Relaxed structures: WSSe

A uniaxial stress strained WSSe along [11-20]. Positive strain is tensile. Indices refer to the conventional cell of the ordered crystal (P-3m1). The atoms and the rest of the lattice relaxed, so that the only stress is the imposed one.

WSSe (P-3m1), relaxed in optB88-vdW (CP2K):
{"group": "P-3m1", "cell": {"a": 3.264, "c": 12.899}, "sites": [["S", "2d", "1/3", "2/3", 0.119], ["Se", "2d", "1/3", "2/3", 0.3718], ["W", "2d", "1/3", "2/3", 0.7618]]}

WSSe (P-3m1), -1.5% uniaxial strain along [11-20], relaxed in PBE+D3(BJ) (VASP):
{"group": "C2/m", "cell": {"a": 5.585, "b": 3.168, "c": 12.496, "beta": 90.01}, "sites": [["S", "4i", 0.1653, 0.5, 0.8836], ["Se", "4i", 0.1653, 0.5, 0.6214], ["W", "4i", 0.1669, 0.5, 0.2403]]}

WSSe (P-3m1), -1.5% uniaxial strain along [11-20], relaxed in optB88-vdW (CP2K):
{"group": "C2/m", "cell": {"a": 5.671, "b": 3.215, "c": 12.937, "beta": 90.0}, "sites": [["S", "4i", 0.165, 0.5, 0.1187], ["Se", "4i", 0.1652, 0.5, 0.3718], ["W", "4i", 0.1672, 0.5, 0.762]]}

WSSe (P-3m1), -0.75% uniaxial strain along [11-20], relaxed in PBE+D3(BJ) (VASP):
{"group": "C2/m", "cell": {"a": 5.578, "b": 3.193, "c": 12.482, "beta": 90.0}, "sites": [["S", "4i", 0.166, 0.5, 0.8835], ["Se", "4i", 0.166, 0.5, 0.6216], ["W", "4i", 0.1668, 0.5, 0.2403]]}

WSSe (P-3m1), -0.75% uniaxial strain along [11-20], relaxed in optB88-vdW (CP2K):
{"group": "C2/m", "cell": {"a": 5.662, "b": 3.24, "c": 12.919, "beta": 90.0}, "sites": [["S", "4i", 0.1658, 0.5, 0.8812], ["Se", "4i", 0.1658, 0.5, 0.6283], ["W", "4i", 0.167, 0.5, 0.238]]}

WSSe (P-3m1), +0.75% uniaxial strain along [11-20], relaxed in PBE+D3(BJ) (VASP):
{"group": "C2/m", "cell": {"a": 5.562, "b": 3.241, "c": 12.455, "beta": 90.0}, "sites": [["S", "4i", 0.1675, 0.5, 0.1169], ["Se", "4i", 0.1674, 0.5, 0.3781], ["W", "4i", 0.1665, 0.5, 0.7597]]}

WSSe (P-3m1), +0.75% uniaxial strain along [11-20], relaxed in optB88-vdW (CP2K):
{"group": "C2/m", "cell": {"a": 5.643, "b": 3.289, "c": 12.882, "beta": 90.0}, "sites": [["S", "4i", 0.1678, 0.5, 0.8809], ["Se", "4i", 0.1677, 0.5, 0.6283], ["W", "4i", 0.1661, 0.5, 0.2382]]}

WSSe (P-3m1), +1.5% uniaxial strain along [11-20], relaxed in PBE+D3(BJ) (VASP):
{"group": "C2/m", "cell": {"a": 5.554, "b": 3.265, "c": 12.442, "beta": 90.01}, "sites": [["S", "4i", 0.1682, 0.5, 0.117], ["Se", "4i", 0.1682, 0.5, 0.378], ["W", "4i", 0.1663, 0.5, 0.7597]]}

WSSe (P-3m1), +1.5% uniaxial strain along [11-20], relaxed in optB88-vdW (CP2K):
{"group": "C2/m", "cell": {"a": 5.634, "b": 3.313, "c": 12.865, "beta": 90.01}, "sites": [["S", "4i", 0.1688, 0.5, 0.8808], ["Se", "4i", 0.1686, 0.5, 0.6284], ["W", "4i", 0.1658, 0.5, 0.2382]]}

WSSe (P-3m1), +1.5% uniaxial strain along [11-20], other dimensions held, relaxed in PBE+D3(BJ) (VASP):
{"group": "C2/m", "cell": {"a": 5.572, "b": 3.265, "c": 12.469, "beta": 90.0}, "sites": [["S", "4i", 0.1679, 0.5, 0.8826], ["Se", "4i", 0.1679, 0.5, 0.6224], ["W", "4i", 0.1664, 0.5, 0.2403]]}

WSSe (P-3m1), +1.5% uniaxial strain along [11-20], other dimensions held, relaxed in optB88-vdW (CP2K):
{"group": "C2/m", "cell": {"a": 5.654, "b": 3.313, "c": 12.903, "beta": 90.0}, "sites": [["S", "4i", 0.1683, 0.5, 0.8804], ["Se", "4i", 0.1682, 0.5, 0.6289], ["W", "4i", 0.166, 0.5, 0.2381]]}
